Monoclinic In3GaSe3S from first principles

The starting structure is that of InSe (R3m), with 1/4 of the Se replaced by S and 1/4 of the In replaced by Ga in one ordered arrangement.

How was it computed?
Structure relaxed by PBE+D3(BJ) in the program GPAW. Also run on that structure: the hybrid HSEsol (VASP). Relaxed separately: the machine-learned potential SevenNet-l3i5+D3(BJ).

Computing times, on virtual CPUs of a shared server
Method | k-points | One run
PBE+D3(BJ) (GPAW) | 6×4×6 | 5.6 min on 2 CPUs
r2SCAN+D4 (VASP) | 6×4×6 | not given
HSEsol (VASP) | 3×2×3 | not given
SevenNet-l3i5+D3(BJ) | n/a | under 1 s on 1 CPU
One run is the wall time to compute the 8-atom cell from scratch, at fixed geometry with those k-points, plus any analysis of its bands, orbitals and charges, which differs between methods.

The formation energy's elemental references include the S8 molecule.

Where are the atoms?
{"space_group": "Cm (No. 8)", "abc_angstrom": [16.436, 3.92, 6.797], "angles": [90, 97.46, 90], "sites": [["S", "2a", 0.7416, 0, 0.9055], ["Ga", "2a", 0.4992, 0, 0.5072], ["Se", "2a", 0.93, 0, 0.3247], ["Se", "2a", 0.245, 0, 0.418], ["Se", "2a", 0.4216, 0, 0.7971], ["In", "2a", 0.172, 0, 0.05], ["In", "2a", 0.0025, 0, 0.9966], ["In", "2a", 0.6611, 0, 0.5587]]}

What does the calculation predict?
Property | Method and value
Band gap (eV) | PBE+D3(BJ) gives 0.51, HSEsol gives 1.15
Formation energy (eV/atom) | PBE+D3(BJ) gives −0.528, SevenNet-l3i5+D3(BJ) gives −0.524
Volume per atom (Å³) | PBE+D3(BJ) gives 27.14, SevenNet-l3i5+D3(BJ) gives 27.74
Bulk modulus (GPa) | SevenNet-l3i5+D3(BJ) gives 30
Harmonic-mean electron mass (m_e) | PBE+D3(BJ) gives 0.099

In PBE+D3(BJ) the gap is direct; the valence edge is mainly Se p and S p.

What is known of its stability?
At 0 K, SevenNet-l3i5+D3(BJ) finds no imaginary vibration in a supercell of 32 atoms.